Relaxed structures: CdTiSb2

In CdTiSb2, every Ti atom was replaced by V or Zr. Each began in the structure of CdTiSb2, and the atoms and the lattice relaxed within its symmetry.

CdTiSb2 (R3m), unstable to distortion according to a learned potential, relaxed in PBEsol (VASP):
{"group": "R3m", "cell": {"a": 4.479, "c": 17.778}, "sites": [["Cd", "3a", 0, 0, 0.511], ["Sb", "3a", 0, 0, 0.1202], ["Sb", "3a", 0, 0, 0.6667], ["Ti", "3a", 0, 0, 0.9521]]}

CdZrSb2 (R3m), held on the lattice of CdTiSb2, relaxed in PBEsol (VASP):
{"group": "R3m", "cell": {"a": 4.48, "c": 17.78}, "sites": [["Cd", "3a", 0, 0, 0.4872], ["Sb", "3a", 0, 0, 0.3274], ["Sb", "3a", 0, 0, 0.8744], ["Zr", "3a", 0, 0, 0.0609]]}
